Relaxed structures: K2SnTe3

Biaxial strain was applied to K2SnTe3 in the (010) plane. Positive strain is tensile. The atoms and the rest of the lattice relaxed, so that the only stress is the imposed one.

K2SnTe3 (Cmce), -0.75% biaxial strain in the (010) plane, relaxed in PBE (GPAW):
{"group": "Cmce", "cell": {"a": 23.211, "b": 8.825, "c": 8.762}, "sites": [["K", "8d", 0.0781, 0, 0], ["K", "8d", 0.2353, 0, 0], ["Sn", "8d", 0.0843, 0, 0.5], ["Te", "8f", 0, 0.1679, 0.3309], ["Te", "16g", 0.1496, 0.1863, 0.6869]]}

K2SnTe3 (Cmce), -1.5% biaxial strain in the (010) plane, relaxed in PBE (GPAW):
{"group": "Cmce", "cell": {"a": 23.036, "b": 8.863, "c": 8.696}, "sites": [["K", "8d", 0.0781, 0, 0], ["K", "8d", 0.2351, 0, 0], ["Sn", "8d", 0.0846, 0, 0.5], ["Te", "8f", 0, 0.1679, 0.33], ["Te", "16g", 0.1501, 0.1865, 0.6878]]}

K2SnTe3 (Cmce), -2.25% biaxial strain in the (010) plane, relaxed in PBE (GPAW):
{"group": "Cmce", "cell": {"a": 22.861, "b": 8.904, "c": 8.629}, "sites": [["K", "8d", 0.0782, 0, 0], ["K", "8d", 0.235, 0, 0], ["Sn", "8d", 0.085, 0, 0.5], ["Te", "8f", 0, 0.1679, 0.3291], ["Te", "16g", 0.1505, 0.1868, 0.6887]]}

K2SnTe3 (Cmce), -2.25% biaxial strain in the (010) plane, other dimensions held, relaxed in PBE (GPAW):
{"group": "Cmce", "cell": {"a": 22.861, "b": 8.784, "c": 8.629}, "sites": [["K", "8d", 0.078, 0, 0], ["K", "8d", 0.235, 0, 0], ["Sn", "8d", 0.0851, 0, 0.5], ["Te", "8f", 0, 0.1692, 0.3289], ["Te", "16g", 0.1508, 0.1883, 0.6894]]}
